In6NSb5 (Pmmm)

This crystal was derived from In6AsSb5 (Pmmm; itself made from InSb by substitution) by replacing As by N.

VASP relaxed the cell in r2SCAN, with PBE PAW potentials (N, In_d, Sb), a 520 eV cutoff, Gaussian smearing of 0.1 eV. A copy was also relaxed with PBEsol (VASP).

Computing times, on virtual CPUs of a shared Intel Xeon server
Method | k-points | One run
r2SCAN (VASP) | 9×4×4 | 3.5 min on 8 CPUs
PBEsol (VASP) | 9×4×4 | 3.1 min on 4 CPUs
v2-sregTM (VASP) | 9×4×4 | 7.9 min on 2 CPUs
HSE06 (VASP) | 10×4×4 | 81 min on 16 CPUs
One run is the wall time to compute the 12-atom cell from scratch, at fixed geometry with those k-points, plus any analysis of its bands, orbitals and charges, which differs between methods. HSE06 (VASP) takes its exact exchange from every second k-point along each axis.

The cell's proportions changed by 36% as it relaxed. A machine-learned potential finds that this structure, once disturbed, distorts and gains at least 189 meV per atom. Optical values are for the mean permittivity over polarisations, from direct transitions, broadened by 0.1 eV or more, and lack excitons, local fields and phonons. They have a k-mesh of their own (12×6×6), which can leave them a few per cent off. Free electrons have Gaussian fillings of 0.2 eV here, and an assumed damping of 0.1 eV. In tests on known metals, the reflectance of orange or red light was typically 5 points off, but up to 30 in coloured ones such as copper and gold. In tests on known crystals, the index and extinction at 193 nm were typically 0.1 off, and at times 0.6.

The crystal is orthorhombic (Pmmm). Its primitive cell in POSCAR format:
In6NSb5
1.0
3.1814 0 0
0 8.5417 0
0 0 11.215
N In Sb
1 6 5
Direct
0.5 0.5 0.5
0 0.1982 0
0 0.3239 0.3679
0 0.3239 0.6321
0 0.8018 0
0 0.6761 0.3679
0 0.6761 0.6321
0.5 0.5 0.1356
0.5 0.5 0.8644
0.5 0 0.2264
0.5 0 0.5
0.5 0 0.7736

At 0 K, the machine-learned potential PET-OMat-S finds it unstable, with imaginary vibration at the zone centre (down to 214i cm⁻¹). In r2SCAN it is unstable against its elements.

Property | r2SCAN | PBEsol
Formation energy (eV/atom) | 0.322 | 0.257
Volume per atom (Å³) | 25.40 | 24.30
Reflectance at 589 nm (%) | 74.3 | 76.3
Refractive index at 589 nm | 2.51 | 2.41
Extinction coefficient at 193 nm | 2.02 | 2.05

It has no band gap in r2SCAN, and the states at the Fermi level are mainly Sb p and In s. It has none in HSE06 either.